Crystal record: Cd4Mn2Se3Te3 (Pm)

The starting structure is that of Cd2MnTe3 (P3m1), with half of the Te replaced by Se in one ordered arrangement.

How was it computed?
VASP relaxed the cell in PBE, with PBE PAW potentials (Mn_pv, Se, Cd, Te), a 500 eV cutoff, Gaussian smearing of 0.02 eV. That geometry also served for the hybrid HSE06 (VASP). A copy was also relaxed with the machine-learned potential PET-OMat-S+D3(BJ).

Computing times, on virtual CPUs of a shared server
Method | k-points | One run
PBE (VASP) | 3×5×2 | not given
r2SCAN (GPAW) | 3×5×2 | 8.9 min on 8 CPUs
HSE06 (VASP) | 2×3×1 | not given
PET-OMat-S+D3(BJ) | n/a | under 1 s on 1 CPU
One run is the wall time to compute the 12-atom cell from scratch, at fixed geometry with those k-points, plus any analysis of its bands, orbitals and charges, which differs between methods.

Spin-orbit coupling is left out of the properties listed below, though the crystal holds Te. The formation energy's elemental references include antiferromagnetic fcc Mn. The spins were started parallel, and another order may lie lower.

Where are the atoms?
The crystal is monoclinic (Pm). Its primitive cell in POSCAR format:
Cd4Mn2Se3Te3
1.0
7.7436 0 0.0006
0 4.4845 0
-0.0334 0 10.8812
Mn Se Cd Te
2 3 4 3
Direct
0.3487 0 0.6723
0.8179 0.5 0.6541
0.0007 0 0.2513
0.3321 0 0.906
0.6669 0 0.594
0.0093 0 0.0033
0.1557 0.5 0.3364
0.4903 0.5 0.9887
0.6779 0 0.3439
0.1663 0.5 0.597
0.4995 0.5 0.2493
0.8347 0.5 0.9037

What is known of its stability?
At 0 K, PET-OMat-S+D3(BJ) finds no imaginary vibration in a supercell of 24 atoms.

What does the calculation predict?
Property | PBE | HSE06 | PET-OMat-S+D3(BJ)
Band gap (eV) | 0.10 | 1.27 | n/a
Formation energy (eV/atom) | −0.424 | n/a | −0.364
Spin moment per atom (μB) | 0.83 | 0.83 | n/a
Volume per atom (Å³) | 31.49 | n/a | 30.10
Bulk modulus (GPa) | n/a | n/a | 44

The PBE gap is so narrow that the bands may be crossed or inverted.